Computed properties of Ba2Zr2Ti3O12 (R-3)

The starting structure is that of La4Ti3O12 (R-3), with La replaced by equal parts of Ba and Zr in one ordered arrangement.

Method
PBEsol: plane-wave DFT (VASP), gave the structure
SevenNet-l3i5+D3(BJ): machine-learned potential, relaxed for itself

Computing times, on virtual CPUs of a shared server
Method | k-points | One run
PBEsol (VASP) | 5×5×5 | 2.6 min on 6 CPUs
SevenNet-l3i5+D3(BJ) | n/a | 1.4 s on 1 CPU
One run is the wall time to compute the 19-atom cell from scratch, at fixed geometry with those k-points, plus any analysis of its bands, orbitals and charges, which differs between methods.

Structure
data_Ba2Zr2Ti3O12
_symmetry_space_group_name_H-M 'R-3'
_symmetry_Int_Tables_number 148
_cell_length_a 5.394
_cell_length_b 5.394
_cell_length_c 28.43
_cell_angle_alpha 90
_cell_angle_beta 90
_cell_angle_gamma 120
loop_
_atom_site_label
_atom_site_fract_x
_atom_site_fract_y
_atom_site_fract_z
O1 0.5476 0.0051 0.1134
O2 0.029 0.3193 0.0386
Ti1 0 0 0
Ti2 0 0 0.4137
Zr1 0 0 0.2716
Ba1 0 0 0.136

Ba has 3 O at 2.54 Å; Zr has 6 O at 2.10 to 2.14 Å; Ti has 6 O at 1.85 to 2.13 Å.

Stability
At 0 K, SevenNet-l3i5+D3(BJ) finds no imaginary vibration in a supercell of 76 atoms.

Properties
Property | PBEsol | SevenNet-l3i5+D3(BJ)
Band gap (eV) | 2.92 | n/a
Formation energy (eV/atom) | −3.233 | −3.135
Volume per atom (Å³) | 12.57 | 12.84
Bulk modulus (GPa) | n/a | 118
Harmonic-mean electron mass (m_e) | 2.369 | n/a

In PBEsol the valence edge is mainly O p; the conduction edge is mainly Ti d.